Monoclinic ZrPtSe4 from first principles

This crystal was built from TiPtSe4 (C2/m; itself made from PtSe2 by substitution) by replacing Ti by Zr.

Method
Structure relaxed by PBE+D3(BJ) in the program VASP.

Computing times, on virtual CPUs of a shared server
Method | k-points | One run
PBE+D3(BJ) (VASP) | 10×7×10 | 3.3 min on 4 CPUs
One run is the wall time to compute the 6-atom cell from scratch, at fixed geometry with those k-points, plus any analysis of its bands, orbitals and charges, which differs between methods.

A machine-learned potential finds that this structure, once disturbed, distorts and gains at least 21 meV per atom. The density of states is a broadened average over interpolated bands, and can be 20% or more from the value at the Fermi level itself. The orbitals' densities at the program's own Fermi level add up to more than the PBE+D3(BJ) density of states. Two such values in three are over 10% too low, and some by half.

Structure
The crystal is monoclinic, C2/m (No. 12), with a = 13.188 Å, b = 3.723 Å, c = 6.061 Å, β = 114.2°. Its sites are Zr 2d (0, 1/2, 1/2); Se 4i (0.1346, 0, 0.451), 4i (0.3715, 0, 0.022); Pt 2a (0, 0, 0).

Properties
Property | PBE+D3(BJ)
Formation energy (eV/atom) | −0.748
Volume per atom (Å³) | 22.61
Density of states at E_F (states/eV per atom) | 0.17

It has no band gap in PBE+D3(BJ), and the states at the Fermi level are mainly Se p and Pt d.